Relaxed structures: Ag4Br3Cl

In Ag4Br3Cl, one Ag atom in 16 (next to 4 Br and 2 Cl) was replaced by Li, Zn or Pb. All runs used one cell of 32 atoms, in which the atoms and the lattice relaxed.

Ag4Br3Cl (Pm-3m), relaxed in PBE (VASP):
{"group": "Pm-3m", "cell": {"a": 5.786}, "sites": [["Ag", "1a", 0, 0, 0], ["Ag", "3c", 0, 0.5, 0.5], ["Br", "3d", 0, 0, 0.5], ["Cl", "1b", 0.5, 0.5, 0.5]]}

Li substituting for Ag (next to 4 Br and 2 Cl) in Ag4Br3Cl (Pm-3m), 1 in 16, relaxed in PBE (VASP):
{"group": "I4/mmm", "cell": {"a": 11.554, "c": 11.548}, "sites": [["Ag", "2b", 0, 0, 0.5], ["Ag", "4c", 0, 0.5, 0], ["Ag", "8h", 0.2488, 0.2488, 0], ["Ag", "16n", 0, 0.2488, 0.2495], ["Br", "8f", 0.25, 0.25, 0.25], ["Br", "8i", 0, 0.2532, 0], ["Br", "8j", 0, 0.2443, 0.5], ["Cl", "4d", 0, 0.5, 0.25], ["Cl", "4e", 0, 0, 0.2224], ["Li", "2a", 0, 0, 0]]}

Zn substituting for Ag (next to 4 Br and 2 Cl) in Ag4Br3Cl (Pm-3m), 1 in 16, relaxed in PBE (VASP):
32
Lattice="-5.8293 -5.7808 -5.8255 -5.8293 5.7808 5.8255 -5.8293 5.7808 -5.8255" pbc="T T T"
Br -11.395 0 -8.727
Ag -8.758 0.121 -8.727
Ag -8.758 -2.875 -5.854
Br -5.837 -2.89 -5.811
Ag -14.587 2.906 -5.775
Br -11.667 2.89 -5.818
Ag -8.758 2.876 -5.841
Br -5.849 2.89 -5.818
Ag -11.655 5.781 -5.795
Ag -5.86 5.781 -5.795
Br -8.758 -0.007 -5.578
Ag -5.939 -2.867 -2.902
Cl -2.928 -2.463 -2.902
Ag -8.758 -0.009 -2.902
Br -5.675 0.006 -2.902
Zn -2.928 0.009 -2.902
Cl -2.928 2.465 -2.902
Ag -11.591 2.879 -2.902
Ag -5.924 2.879 -2.902
Cl -8.758 3.219 -2.902
Br -11.949 5.781 -2.902
Ag -8.758 5.781 -2.902
Cl -8.758 8.344 -2.902
Br -8.758 -0.007 -0.226
Br -2.928 0.004 -0.17
Ag -8.758 2.876 0.037
Br -5.849 2.89 0.015
Ag -11.655 5.781 -0.009
Ag -5.86 5.781 -0.009
Br -8.758 5.785 0.192
Ag -5.747 2.913 2.924
Br -6.011 5.786 2.924

Pb substituting for Ag (next to 4 Br and 2 Cl) in Ag4Br3Cl (Pm-3m), 1 in 16, relaxed in PBE (VASP):
{"group": "I4/mmm", "cell": {"a": 11.735, "c": 11.629}, "sites": [["Ag", "2b", 0, 0, 0.5], ["Ag", "4c", 0, 0.5, 0], ["Ag", "8h", 0.2465, 0.2465, 0.5], ["Ag", "16n", 0, 0.2566, 0.2536], ["Br", "8f", 0.25, 0.25, 0.25], ["Br", "8i", 0, 0.2595, 0], ["Br", "8j", 0, 0.2482, 0.5], ["Cl", "4d", 0, 0.5, 0.25], ["Cl", "4e", 0, 0, 0.2504], ["Pb", "2a", 0, 0, 0]]}
